Computed properties of YScZn4 (C2/m)

This crystal was modelled from YScAg4 (C2/m) by replacing Ag by Zn.

Method
The DFT code relaxed the cell in PBEsol, with the DFT code's soft PAW datasets, plane waves to 420 eV, Gaussian smearing of 0.1 eV. A copy was also relaxed with the hybrid HSE06, the machine-learned potential PET-OMat-S and r2SCAN.

Computing times, on virtual CPUs of a shared AMD EPYC server
Method | k-points | One run
PBEsol | 11×11×6 | 77 s on 1 CPU
r2SCAN | 11×11×6 | 58 s on 1 CPU
HSE06 | 9×9×5 | 82 s on 6 CPUs
PET-OMat-S | n/a | under 1 s on 1 CPU
One run is the wall time to compute the 6-atom cell from scratch, at fixed geometry with those k-points, plus any analysis of its bands, orbitals and charges, which differs between methods.

The cell's proportions changed by 40% as it relaxed. HSE06 tends to make a metal's bands too wide and its moments too large, so a GGA is often nearer to measurement. The density of states is a broadened average over interpolated bands, and can be 20% or more from the value at the Fermi level itself.

Structure
data_YScZn4
_symmetry_space_group_name_H-M 'C2/m'
_symmetry_Int_Tables_number 12
_cell_length_a 11.288
_cell_length_b 3.109
_cell_length_c 6.256
_cell_angle_alpha 90
_cell_angle_beta 106.02
_cell_angle_gamma 90
loop_
_atom_site_label
_atom_site_fract_x
_atom_site_fract_y
_atom_site_fract_z
Sc1 0 0 0.5
Y1 0 0 0
Zn1 0.3205 0 0.6442
Zn2 0.3126 0 0.1712

Properties
Property | PBEsol | HSE06 | PET-OMat-S | r2SCAN
Formation energy (eV/atom) | −0.229 | −0.242 | −0.237 | −0.245
Volume per atom (Å³) | 17.59 | 18.61 | 18.62 | 18.05
Bulk modulus (GPa) | 76 | n/a | 66 | 75
Density of states at E_F (states/eV per atom) | 0.70 | 0.41 | n/a | 0.63
Shear modulus (GPa) | 36 | n/a | 33 | 37
Debye temperature from elasticity (K) | 305 | n/a | 296 | 314
Highest phonon at Γ (cm⁻¹) | 224 | 218 | 207 | 224

It has no band gap in PBEsol, and the states at the Fermi level are mainly Y d and Sc d. It has none in HSE06 either.

Stability
At 0 K, PBEsol finds no imaginary vibration at the zone centre.